Relaxed structures: Sc8In2AlGa

Biaxial strain was applied to Sc8In2AlGa in the (100) plane. Positive strain is tensile. Indices refer to the conventional cell of the ordered crystal (Imm2). On the hexagonal axes of the simpler crystal in which Ga and Al aren't told apart, (100) is of the type {11-20}. The atoms and the rest of the lattice relaxed, so that the only stress is the imposed one.

Sc8In2AlGa (Imm2), +1.5% biaxial strain in the (100) plane, relaxed in r2SCAN:
{"group": "Imm2", "cell": {"a": 4.891, "b": 12.638, "c": 8.688}, "sites": [["Al", "2b", 0, 0.5, 0.6713], ["Ga", "2a", 0, 0, 0.6689], ["In", "4d", 0, 0.2511, 0.9967], ["Sc", "2a", 0, 0, 0.994], ["Sc", "2b", 0, 0.5, 0.0078], ["Sc", "4d", 0, 0.1206, 0.3243], ["Sc", "4d", 0, 0.2422, 0.6662], ["Sc", "4d", 0, 0.3763, 0.3419]]}

Sc8In2AlGa (Imm2), +1.5% biaxial strain in the (100) plane, relaxed in PBEsol:
{"group": "Imm2", "cell": {"a": 4.848, "b": 12.467, "c": 8.613}, "sites": [["Al", "2b", 0, 0.5, 0.6711], ["Ga", "2a", 0, 0, 0.6689], ["In", "4d", 0, 0.251, 0.9968], ["Sc", "2a", 0, 0, 0.9943], ["Sc", "2b", 0, 0.5, 0.0075], ["Sc", "4d", 0, 0.1212, 0.3255], ["Sc", "4d", 0, 0.2429, 0.6662], ["Sc", "4d", 0, 0.3764, 0.3405]]}

Sc8In2AlGa (Imm2), +3% biaxial strain in the (100) plane, relaxed in r2SCAN:
{"group": "Imm2", "cell": {"a": 4.832, "b": 12.825, "c": 8.816}, "sites": [["Al", "2b", 0, 0.5, 0.6751], ["Ga", "2a", 0, 0, 0.675], ["In", "4d", 0, 0.2513, 0.9924], ["Sc", "2a", 0, 0, 0.9966], ["Sc", "2b", 0, 0.5, 0.0095], ["Sc", "4d", 0, 0.1207, 0.3222], ["Sc", "4d", 0, 0.2403, 0.6649], ["Sc", "4d", 0, 0.3769, 0.3424]]}

Sc8In2AlGa (Imm2), +3% biaxial strain in the (100) plane, relaxed in PBEsol:
{"group": "Imm2", "cell": {"a": 4.79, "b": 12.652, "c": 8.74}, "sites": [["Al", "2b", 0, 0.5, 0.6749], ["Ga", "2a", 0, 0, 0.6747], ["In", "4d", 0, 0.2512, 0.9927], ["Sc", "2a", 0, 0, 0.9968], ["Sc", "2b", 0, 0.5, 0.0091], ["Sc", "4d", 0, 0.1212, 0.3236], ["Sc", "4d", 0, 0.2413, 0.665], ["Sc", "4d", 0, 0.3769, 0.3409]]}

Sc8In2AlGa (Imm2), +4.5% biaxial strain in the (100) plane, relaxed in r2SCAN:
{"group": "Imm2", "cell": {"a": 4.767, "b": 13.012, "c": 8.944}, "sites": [["Al", "2b", 0, 0.5, 0.6796], ["Ga", "2a", 0, 0, 0.6819], ["In", "4d", 0, 0.2515, 0.9875], ["Sc", "2a", 0, 0, 0.9998], ["Sc", "2b", 0, 0.5, 0.0117], ["Sc", "4d", 0, 0.1207, 0.3199], ["Sc", "4d", 0, 0.2376, 0.663], ["Sc", "4d", 0, 0.3778, 0.3431]]}

Sc8In2AlGa (Imm2), +4.5% biaxial strain in the (100) plane, relaxed in PBEsol:
{"group": "Imm2", "cell": {"a": 4.724, "b": 12.836, "c": 8.867}, "sites": [["Al", "2b", 0, 0.5, 0.6796], ["Ga", "2a", 0, 0, 0.6815], ["In", "4d", 0, 0.2514, 0.9877], ["Sc", "2a", 0, 0, 0], ["Sc", "2b", 0, 0.5, 0.0113], ["Sc", "4d", 0, 0.1212, 0.3214], ["Sc", "4d", 0, 0.2389, 0.6633], ["Sc", "4d", 0, 0.3777, 0.3413]]}

Sc8In2AlGa (Imm2), +4.5% biaxial strain in the (100) plane, other dimensions held, relaxed in r2SCAN:
{"group": "Imm2", "cell": {"a": 4.944, "b": 13.012, "c": 8.944}, "sites": [["Al", "2b", 0, 0.5, 0.6741], ["Ga", "2a", 0, 0, 0.6744], ["In", "4d", 0, 0.2513, 0.9931], ["Sc", "2a", 0, 0, 0.996], ["Sc", "2b", 0, 0.5, 0.0097], ["Sc", "4d", 0, 0.1207, 0.3206], ["Sc", "4d", 0, 0.2382, 0.6647], ["Sc", "4d", 0, 0.3767, 0.3445]]}

Sc8In2AlGa (Imm2), +4.5% biaxial strain in the (100) plane, other dimensions held, relaxed in PBEsol:
{"group": "Imm2", "cell": {"a": 4.901, "b": 12.836, "c": 8.867}, "sites": [["Al", "2b", 0, 0.5, 0.6741], ["Ga", "2a", 0, 0, 0.6742], ["In", "4d", 0, 0.2512, 0.9933], ["Sc", "2a", 0, 0, 0.9964], ["Sc", "2b", 0, 0.5, 0.0094], ["Sc", "4d", 0, 0.1213, 0.3224], ["Sc", "4d", 0, 0.2397, 0.6648], ["Sc", "4d", 0, 0.3767, 0.3426]]}
